Hexagonal ZnAuSi from first principles

This crystal was built from ScAuSi (P-6m2) by replacing Sc by Zn.

How was it computed?
The geometry is from PBEsol (420 eV cutoff) under symmetry constraints. Values from the machine-learned potential PET-OMat-S follow a separate relaxation.

Computing times, on virtual CPUs of a shared Intel Xeon (Granite Rapids) server
Method | k-points | One run
PBEsol | 10×10×5 | 40 s on 1 CPU
r2SCAN | 10×10×5 | 48 s on 1 CPU
PET-OMat-S | n/a | under 1 s on 1 CPU
One run is the wall time to compute the 6-atom cell from scratch, at fixed geometry with those k-points, plus any analysis of its bands, orbitals and charges, which differs between methods.

A machine-learned potential finds that this structure, once disturbed, distorts and gains at least 15 meV per atom. PBEsol: This metal's phonons change too much with the k-mesh or smearing to give. The plasma energy is the unscreened one, from the bands' slopes on the Fermi surface, which was sampled on a fine grid of its own, and not on the k-mesh. It is not the plasmon's energy, which is shifted by transitions between bands. Among metals that have been measured, Drude fits to optical data mostly come within 10% of such values for simple and noble metals. They are up to about 40% lower for transition metals and their compounds, and lower still for strongly correlated ones. The mean over directions is a root mean square. Spin-orbit coupling can matter with Au: in tests on metals with 5d elements, it lowered the plasma energy by 5% typically and 17% at most. The product ρλ of resistivity and mean free path follows from the Fermi surface alone, which was sampled on a fine grid of its own, and not on the k-mesh. It assumes one mean free path λ for all electrons, and gives neither ρ nor λ by itself. The smaller it is, the less resistivity a thin film's or wire's surfaces add. As a guide to real films it is rough: among metals that have been measured, fits to resistivity against thickness match it for some, and are larger for most, at times tenfold. The mean over directions is a harmonic one. Spin-orbit coupling can matter with Au: in tests on W and Pt, it raised ρλ by 10 to 25%.

Where are the atoms?
The crystal is hexagonal (P-6m2). Its primitive cell in JSON:
{"lattice_angstrom": [[3.9642, 0.0, 0.0], [-1.9821, 3.4331, 0.0], [0.0, 0.0, 7.3506]], "species": ["Si", "Si", "Zn", "Zn", "Au", "Au"], "fractional": [[0.3333, 0.6667, 0.6647], [0.3333, 0.6667, 0.3353], [0.0, 0.0, 0.0], [0.0, 0.0, 0.5], [0.6667, 0.3333, 0.1932], [0.6667, 0.3333, 0.8068]]}

What does the calculation predict?
Method | Formation energy (eV/atom) | Volume per atom (Å³) | Drude plasma energy (mean over directions), in eV | Resistivity times mean free path, ρλ (mean over directions), in 10⁻¹⁶ Ω m²
PBEsol | −0.013 | 16.67 | 6.77 | 11.0
PET-OMat-S | 0.008 | 17.58 | n/a | n/a

It has no band gap in PBEsol.

What is known of its stability?
At 0 K, PBEsol finds almost no stiffness against one strain.